Crystal record: Hf2Ta3Al6 (Cmmm)

This crystal was modelled from Ta5B6 (Cmmm) by replacing B by Al, then replacing 40% of the Ta by W in an ordered pattern, then replacing W by Hf.

Method
We optimised the atoms and lattice with plane-wave r2SCAN in VASP, keeping the symmetry. For comparison we relaxed it with PBEsol (VASP) and the machine-learned potential PET-OMAD-S.

Computing times, on virtual CPUs of a shared Intel Xeon server
Method | k-points | One run
r2SCAN (VASP) | 7×12×7 | not given
r2SCAN (GPAW) | 7×12×7 | 14 min on 8 CPUs
PBEsol (VASP) | 7×12×7 | not given
MN12-L (VASP) | 7×12×7 | not given
LAK (VASP) | 7×12×7 | not given
PET-OMAD-S | n/a | under 1 s on 1 CPU
One run is the wall time to compute the 11-atom cell from scratch, at fixed geometry with those k-points, plus any analysis of its bands, orbitals and charges, which differs between methods.

The density of states is a broadened average over interpolated bands, and can be 20% or more from the value at the Fermi level itself.

Structure
The crystal is orthorhombic (Cmmm). Its primitive cell in POSCAR format:
Hf2Ta3Al6
1.0
4.3387 0 0
0 0 3.0118
2.1694 -14.3968 0
Al Ta Hf
6 3 2
Direct
0.2755 0 0.449
0.7245 0 0.551
0.0903 0.5 0.8193
0.9097 0.5 0.1807
0.4575 0.5 0.0851
0.5425 0.5 0.9149
0 0 0
0.1884 0.5 0.6233
0.8116 0.5 0.3767
0.3715 0 0.257
0.6285 0 0.743

Properties
Method | Formation energy (eV/atom) | Volume per atom (Å³) | Bulk modulus (GPa) | Density of states within 0.4 eV of E_F (states/eV per atom)
r2SCAN | −0.274 | 17.10 | n/a | 0.48
PBEsol | −0.225 | 16.95 | n/a | 0.53
PET-OMAD-S | −0.225 | 16.92 | 137 | n/a

It has no band gap in r2SCAN, and the states at the Fermi level are mainly Ta d and Hf d.

Stability
At 0 K, PET-OMAD-S finds it unstable, with imaginary vibration in a supercell of 44 atoms (down to 48i cm⁻¹).